NbRuSi2 (P4/nmm)

NbRuSi2 was modelled from NbNiSi2 (P4/nmm) by replacing Ni by Ru.

Structure relaxed by r2SCAN in a DFT program. Relaxed separately: the hybrid HSE06, PBEsol and the machine-learned potential PET-OMat-S.

Computing times, on virtual CPUs of a shared AMD EPYC server
Method | k-points | One run
r2SCAN | 12×12×5 | 64 s on 1 CPU
PBEsol | 12×12×5 | 33 s on 1 CPU
r2SCAN (second run) | 12×12×5 | 40 s on 1 CPU
HSE06 | 10×10×4 | 1.9 min on 6 CPUs
HSE12s | 10×10×4 | 78 s on 6 CPUs
PET-OMat-S | n/a | under 1 s on 1 CPU
PBEsol+DMFT (w2dynamics) | 10×10×4 | not given
One run is the wall time to compute the 8-atom cell from scratch, at fixed geometry with those k-points, plus any analysis of its bands, orbitals and charges, which differs between methods. DMFT's k-points and times are for primitive cells, which can have fewer atoms, and one run covers its bands and all the iterations of its loop.

HSE06 tends to make a metal's bands too wide and its moments too large, so a GGA is often nearer to measurement. The density of states is a broadened average over interpolated bands, and can be 20% or more from the value at the Fermi level itself.

The crystal is tetragonal (P4/nmm). Its primitive cell in JSON:
{"lattice_angstrom": [[3.7655, 0.0, 0.0], [0.0, 3.7655, 0.0], [0.0, 0.0, 8.4241]], "species": ["Si", "Si", "Si", "Si", "Ru", "Ru", "Nb", "Nb"], "fractional": [[0.0, 0.0, 0.5], [0.5, 0.5, 0.5], [0.5, 0.0, 0.822], [0.0, 0.5, 0.178], [0.0, 0.0, 0.0], [0.5, 0.5, 0.0], [0.5, 0.0, 0.2633], [0.0, 0.5, 0.7367]]}

Formation energy (eV/atom): r2SCAN gives −0.391, HSE06 gives −0.470, PBEsol gives −0.456, PET-OMat-S gives −0.391
Volume per atom (Å³): r2SCAN gives 14.93, HSE06 gives 14.77, PBEsol gives 14.65, PET-OMat-S gives 15.19
Bulk modulus (GPa): HSE06 gives 170, PBEsol gives 174, PET-OMat-S gives 157
Density of states at E_F (states/eV per atom): r2SCAN gives 0.58, HSE06 gives 0.47, PBEsol gives 0.62
Shear modulus (GPa): HSE06 gives 98, PBEsol gives 91, PET-OMat-S gives 93
Debye temperature from elasticity (K): HSE06 gives 505, PBEsol gives 486, PET-OMat-S gives 493

It has no band gap in r2SCAN, and the states at the Fermi level are mainly Ru d and Nb d. It has none in HSE06 or HSE12s either. Dynamical mean-field theory (PBEsol+DMFT in w2dynamics; U = 3 eV and J = 0.48 eV on Nb d; U = 4.7 eV and J = 0.62 eV on Ru d) describes the paramagnet at 600 K. Such results depend on U and J. The paramagnet is a Fermi liquid. It has a mass enhancement of 1.1 and no large unscreened d moment.

At 0 K, r2SCAN finds no imaginary vibration at the zone centre.